Crystal record: Ti6VSiC4 (P-6m2)

The starting structure is that of Ti3C2Si (P6_3/mmc), with 1/2 of the Si replaced by V in one ordered arrangement.

Method
The geometry is from PBEsol (VASP, 520 eV cutoff) under symmetry constraints. Single-point runs followed with SCAN (VASP). Values from the machine-learned potential SevenNet-l3i5 follow a separate relaxation.

Computing times, on virtual CPUs of a shared AMD EPYC server
Method | k-points | One run
PBEsol (VASP) | 12×12×2 | 3.6 min on 8 CPUs
SCAN (VASP) | 12×12×2 | 44 min on 6 CPUs
SevenNet-l3i5 | n/a | under 1 s on 1 CPU
One run is the wall time to compute the 12-atom cell from scratch, at fixed geometry with those k-points, plus any analysis of its bands, orbitals and charges, which differs between methods.

The formation energy's elemental references include diamond-cubic C. The density of states is a broadened average over interpolated bands, and can be 20% or more from the value at the Fermi level itself. The spins were started parallel, and another order may lie lower. The k-mesh alone can make changes of about 3% in the density of states, so its trend here is hardly resolved.

Structure
The crystal is hexagonal (P-6m2). Its primitive cell in extended XYZ format, in Å:
12
Lattice="1.506 0 2.6085 -3.012 0 0 0 -18.1513 0" pbc="T T T"
C -1.506 -3.149 0.869
C 0 -12.446 1.739
C -1.506 -15.003 0.869
C 0 -5.705 1.739
Si 0 0 0
Ti 0 -2.034 1.739
Ti -1.506 -11.312 0.869
Ti -1.506 -6.839 0.869
Ti 0 -16.117 1.739
Ti 0 -4.429 0
Ti 0 -13.723 0
V 0 -9.076 0

Properties
Formation energy (eV/atom): PBEsol gives −0.732, SevenNet-l3i5 gives −0.715
Spin moment per atom (μB): PBEsol gives 0.05, SCAN gives 0.10
Volume per atom (Å³): PBEsol gives 11.88, SevenNet-l3i5 gives 12.26
Bulk modulus (GPa): SevenNet-l3i5 gives 175
Density of states within 0.4 eV of E_F (states/eV per atom): PBEsol gives 0.52, SCAN gives 0.43

It has no band gap in PBEsol, and the states at the Fermi level are mainly Ti d and V d.

Stability
At 0 K, SevenNet-l3i5 finds no imaginary vibration in a supercell of 48 atoms.